Relaxed structures: NbAl3

The amount of Sc in NbAl3 was varied, by putting it in place of one Nb atom in cells of 36 and 20 atoms. In each cell the atoms and the lattice relaxed.

Sc substituting for Nb in NbAl3 (I4/mmm), 11.1% Sc, relaxed in r2SCAN (our DFT code):
{"group": "I4/mmm", "cell": {"a": 11.534, "c": 8.624}, "sites": [["Al", "2b", 0, 0, 0.5], ["Al", "4d", 0, 0.5, 0.25], ["Al", "8h", 0.1683, 0.1683, 0], ["Al", "8j", 0, 0.333, 0.5], ["Al", "16k", 0.1667, 0.3333, 0.25], ["Al", "16n", 0, 0.1677, 0.2515], ["Nb", "8h", 0.1666, 0.1666, 0.5], ["Nb", "8i", 0, 0.3336, 0], ["Sc", "2a", 0, 0, 0]]}

Sc substituting for Nb in NbAl3 (I4/mmm), 11.1% Sc, relaxed in PBEsol (our DFT code):
{"group": "I4/mmm", "cell": {"a": 11.503, "c": 8.61}, "sites": [["Al", "2b", 0, 0, 0.5], ["Al", "4d", 0, 0.5, 0.25], ["Al", "8h", 0.1681, 0.1681, 0], ["Al", "8j", 0, 0.3329, 0.5], ["Al", "16k", 0.1667, 0.3333, 0.25], ["Al", "16n", 0, 0.1676, 0.2513], ["Nb", "8h", 0.1666, 0.1666, 0.5], ["Nb", "8i", 0, 0.3337, 0], ["Sc", "2a", 0, 0, 0]]}

Sc substituting for Nb in NbAl3 (I4/mmm), 11.1% Sc, relaxed in r2SCAN+rVV10 (our DFT code):
{"group": "I4/mmm", "cell": {"a": 11.517, "c": 8.611}, "sites": [["Al", "2b", 0, 0, 0.5], ["Al", "4d", 0, 0.5, 0.25], ["Al", "8h", 0.1682, 0.1682, 0], ["Al", "8j", 0, 0.3329, 0.5], ["Al", "16k", 0.1667, 0.3333, 0.25], ["Al", "16n", 0, 0.1676, 0.2514], ["Nb", "8h", 0.1666, 0.1666, 0.5], ["Nb", "8i", 0, 0.3336, 0], ["Sc", "2a", 0, 0, 0]]}

Sc substituting for Nb in NbAl3 (I4/mmm), 11.1% Sc, relaxed in HSE06 (our DFT code):
{"group": "I4/mmm", "cell": {"a": 11.517, "c": 8.636}, "sites": [["Al", "2b", 0, 0, 0.5], ["Al", "4d", 0, 0.5, 0.25], ["Al", "8h", 0.1686, 0.1686, 0], ["Al", "8j", 0, 0.3329, 0.5], ["Al", "16k", 0.1667, 0.3333, 0.25], ["Al", "16n", 0, 0.1677, 0.2518], ["Nb", "8h", 0.1665, 0.1665, 0.5], ["Nb", "8i", 0, 0.3335, 0], ["Sc", "2a", 0, 0, 0]]}

Sc substituting for Nb in NbAl3 (I4/mmm), 11.1% Sc, relaxed in rev-vdW-DF2 (CP2K):
{"group": "I4/mmm", "cell": {"a": 11.57, "c": 8.674}, "sites": [["Al", "2b", 0, 0, 0.5], ["Al", "4d", 0, 0.5, 0.25], ["Al", "8h", 0.168, 0.168, 0], ["Al", "8j", 0, 0.3329, 0.5], ["Al", "16k", 0.1667, 0.3333, 0.25], ["Al", "16n", 0, 0.1675, 0.2509], ["Nb", "8h", 0.1665, 0.1665, 0.5], ["Nb", "8i", 0, 0.3338, 0], ["Sc", "2a", 0, 0, 0]]}

Sc substituting for Nb in NbAl3 (I4/mmm), 20% Sc, relaxed in r2SCAN (our DFT code):
{"group": "I4/m", "cell": {"a": 8.615, "c": 8.665}, "sites": [["Al", "2b", 0, 0, 0.5], ["Al", "4d", 0, 0.5, 0.25], ["Al", "8h", 0.1008, 0.3031, 0], ["Al", "16i", 0.0997, 0.7987, 0.2509], ["Nb", "8h", 0.1021, 0.2999, 0.5], ["Sc", "2a", 0, 0, 0]]}

Sc substituting for Nb in NbAl3 (I4/mmm), 20% Sc, relaxed in PBEsol (our DFT code):
{"group": "I4/m", "cell": {"a": 8.591, "c": 8.65}, "sites": [["Al", "2b", 0, 0, 0.5], ["Al", "4d", 0, 0.5, 0.25], ["Al", "8h", 0.1007, 0.3027, 0], ["Al", "16i", 0.0997, 0.7988, 0.2508], ["Nb", "8h", 0.1018, 0.2998, 0.5], ["Sc", "2a", 0, 0, 0]]}

Sc substituting for Nb in NbAl3 (I4/mmm), 20% Sc, relaxed in r2SCAN+rVV10 (our DFT code):
{"group": "I4/m", "cell": {"a": 8.602, "c": 8.651}, "sites": [["Al", "2b", 0, 0, 0.5], ["Al", "4d", 0, 0.5, 0.25], ["Al", "8h", 0.1007, 0.303, 0], ["Al", "16i", 0.0997, 0.7988, 0.2509], ["Nb", "8h", 0.102, 0.2999, 0.5], ["Sc", "2a", 0, 0, 0]]}

Sc substituting for Nb in NbAl3 (I4/mmm), 20% Sc, relaxed in HSE06 (our DFT code):
{"group": "I4/m", "cell": {"a": 8.604, "c": 8.68}, "sites": [["Al", "2b", 0, 0, 0.5], ["Al", "4d", 0, 0.5, 0.25], ["Al", "8h", 0.1009, 0.3036, 0], ["Al", "16i", 0.0997, 0.7987, 0.2512], ["Nb", "8h", 0.1025, 0.2999, 0.5], ["Sc", "2a", 0, 0, 0]]}

Sc substituting for Nb in NbAl3 (I4/mmm), 20% Sc, relaxed in rev-vdW-DF2 (CP2K):
{"group": "I4/m", "cell": {"a": 8.643, "c": 8.714}, "sites": [["Al", "2b", 0, 0, 0.5], ["Al", "4d", 0, 0.5, 0.25], ["Al", "8h", 0.1007, 0.3026, 0], ["Al", "16i", 0.0995, 0.7989, 0.2505], ["Nb", "8h", 0.1018, 0.2998, 0.5], ["Sc", "2a", 0, 0, 0]]}
